Relaxed structures: TaNbCN

Biaxial strain was applied to TaNbCN in the (0001) plane. Positive strain is tensile. The atoms and the rest of the lattice relaxed, so that the only stress is the imposed one.

TaNbCN (P-6m2), relaxed in PBEsol (Quantum ESPRESSO):
{"group": "P-6m2", "cell": {"a": 2.977, "c": 11.409}, "sites": [["C", "2g", 0, 0, 0.3716], ["N", "2g", 0, 0, 0.1222], ["Nb", "1c", "1/3", "2/3", 0], ["Nb", "1d", "1/3", "2/3", 0.5], ["Ta", "2h", "1/3", "2/3", 0.2509]]}

TaNbCN (P-6m2), -2% biaxial strain in the (0001) plane, relaxed in PBEsol (Quantum ESPRESSO):
{"group": "P-6m2", "cell": {"a": 2.918, "c": 11.487}, "sites": [["C", "2g", 0, 0, 0.3719], ["N", "2g", 0, 0, 0.1225], ["Nb", "1c", "1/3", "2/3", 0], ["Nb", "1d", "1/3", "2/3", 0.5], ["Ta", "2h", "1/3", "2/3", 0.2507]]}

TaNbCN (P-6m2), -1% biaxial strain in the (0001) plane, relaxed in PBEsol (Quantum ESPRESSO):
{"group": "P-6m2", "cell": {"a": 2.948, "c": 11.447}, "sites": [["C", "2g", 0, 0, 0.3717], ["N", "2g", 0, 0, 0.1223], ["Nb", "1c", "1/3", "2/3", 0], ["Nb", "1d", "1/3", "2/3", 0.5], ["Ta", "2h", "1/3", "2/3", 0.2508]]}

TaNbCN (P-6m2), +1% biaxial strain in the (0001) plane, relaxed in PBEsol (Quantum ESPRESSO):
{"group": "P-6m2", "cell": {"a": 3.007, "c": 11.374}, "sites": [["C", "2g", 0, 0, 0.3714], ["N", "2g", 0, 0, 0.1221], ["Nb", "1c", "1/3", "2/3", 0], ["Nb", "1d", "1/3", "2/3", 0.5], ["Ta", "2h", "1/3", "2/3", 0.251]]}

TaNbCN (P-6m2), +2% biaxial strain in the (0001) plane, relaxed in PBEsol (Quantum ESPRESSO):
{"group": "P-6m2", "cell": {"a": 3.037, "c": 11.342}, "sites": [["C", "2g", 0, 0, 0.3712], ["N", "2g", 0, 0, 0.1219], ["Nb", "1c", "1/3", "2/3", 0], ["Nb", "1d", "1/3", "2/3", 0.5], ["Ta", "2h", "1/3", "2/3", 0.2511]]}

TaNbCN (P-6m2), +2% biaxial strain in the (0001) plane, other dimensions held, relaxed in PBEsol (Quantum ESPRESSO):
{"group": "P-6m2", "cell": {"a": 3.037, "c": 11.409}, "sites": [["C", "2g", 0, 0, 0.3712], ["N", "2g", 0, 0, 0.122], ["Nb", "1c", "1/3", "2/3", 0], ["Nb", "1d", "1/3", "2/3", 0.5], ["Ta", "2h", "1/3", "2/3", 0.2511]]}
